Li4GaBSb2 (R-3m)

Li4GaBSb2 was built from Li2GaSb (Fm-3m) by making a 1 + 1 superlattice of Ga and B (111) planes (on the ordered crystal's own axes).

Method
The geometry is from PBE (our DFT code, 420 eV cutoff) under symmetry constraints. Values from the machine-learned potential PET-OMat-S follow a separate relaxation.

Computing times, on virtual CPUs of a shared Intel Xeon (Granite Rapids) server
Method | k-points | One run
PBE (our DFT code) | 9×9×9 | 66 s on 1 CPU
r2SCAN (GPAW) | 9×9×9 | not given
HSE06 (our DFT code) | 5×5×5 | 2.4 min on 2 CPUs
PET-OMat-S | n/a | under 1 s on 1 CPU
One run is the wall time to compute the 8-atom cell from scratch, at fixed geometry with those k-points, plus any analysis of its bands, orbitals and charges, which differs between methods.

A machine-learned potential finds that this structure, once disturbed, distorts and gains at least 186 meV per atom. The density of states is a broadened average over interpolated bands, and can be 20% or more from the value at the Fermi level itself.

Structure
data_Li4GaBSb2
_symmetry_space_group_name_H-M 'R-3m'
_symmetry_Int_Tables_number 166
_cell_length_a 4.617
_cell_length_b 4.617
_cell_length_c 22.485
_cell_angle_alpha 90
_cell_angle_beta 90
_cell_angle_gamma 120
loop_
_atom_site_label
_atom_site_fract_x
_atom_site_fract_y
_atom_site_fract_z
Li1 0 0 0.1153
Li2 0 0 0.3709
B1 0 0 0
Ga1 0 0 0.5
Sb1 0 0 0.2497

Properties
Property | PBE | PET-OMat-S
Formation energy (eV/atom) | 0.004 | 0.004
Volume per atom (Å³) | 17.29 | 17.28
Bulk modulus (GPa) | 36 | 38
Density of states within 0.4 eV of E_F (states/eV per atom) | 0.19 | n/a
Shear modulus (GPa) | 23 | 13
Debye temperature from elasticity (K) | 296 | 224

It has no band gap in PBE.

Stability
At 0 K, PET-OMat-S finds it unstable, with imaginary vibration at the zone centre (down to 157i cm⁻¹).